Crystal record: CuAlI4 (I-4)

The starting structure is a calculated one, made by putting other elements into a structure from the Materials Project or the Crystallography Open Database and relaxing it with the learned potential PET-OMat.

We optimised the atoms and lattice with plane-wave PBEsol in VASP, keeping the symmetry. We then ran the hybrid HSE06 (VASP) on the result.

Computing times, on virtual CPUs of a shared Intel Xeon server
Method | k-points | One run
PBEsol (VASP) | 6×6×6 | not given
r2SCAN+D3(BJ) (GPAW) | 6×6×6 | 4.4 min on 2 CPUs
HSE06 (VASP) | 4×4×4 | not given
TPSSh (VASP) | 4×4×4 | not given
One run is the wall time to compute the 6-atom cell from scratch, at fixed geometry with those k-points, plus any analysis of its bands, orbitals and charges, which differs between methods.

Spin-orbit coupling is left out of the properties listed below, though the crystal holds I. The formation energy's elemental references include the I2 molecule. For the thermal conductivity, force constants were fitted to randomly displaced supercells, with k-meshes of their own, for the phonons' Boltzmann equation with three-phonon, four-phonon and isotope scattering. The crystal is perfect, ordered and at its 0 K volume, and conduction and scattering by electrons are left out. With PBEsol, half of about 90 measured crystals came within a fifth and nine in ten within a factor of 1.7, not counting the softest and most anharmonic, for which no value is given. Heat that tunnels between modes is added, by Wigner's formula. Where vibrations are sensitive to thermal motion, as here, PBEsol has typically come out a sixth too low. A learned potential lacks long-range dipole forces, and is typically 10 to 25% from DFT.

Band gap (eV): PBEsol gives 2.53, HSE06 gives 3.81
Formation energy (eV/atom): PBEsol gives −0.690
Volume per atom (Å³): PBEsol gives 35.60
Mean lattice thermal conductivity at 300 K (W/(m K)): PBEsol gives 0.472

In PBEsol the gap is direct; the valence edge is mainly Cu d and I p; the conduction edge is mainly I p, I s and Al s. The machine-learned potential PET-OMat-S+D3(BJ) disagrees on the mean lattice thermal conductivity at 300 K, giving 0.825 W/(m K). N12 in the program VASP disagrees on the volume per atom, giving 40.65 Å³.

At 0 K, PBEsol finds no imaginary vibration at the zone centre.

The crystal is tetragonal (I-4). Its primitive cell in JSON:
{"lattice_angstrom": [[-3.0733, 3.0733, 5.6529], [3.0733, -3.0733, 5.6529], [3.0733, 3.0733, -5.6529]], "species": ["Al", "Cu", "I", "I", "I", "I"], "fractional": [[0.25, 0.75, 0.5], [0.0, 0.0, 0.0], [0.8789, 0.379, 0.0121], [0.621, 0.6332, 0.5], [0.3668, 0.8668, 0.9879], [0.1332, 0.1211, 0.5]]}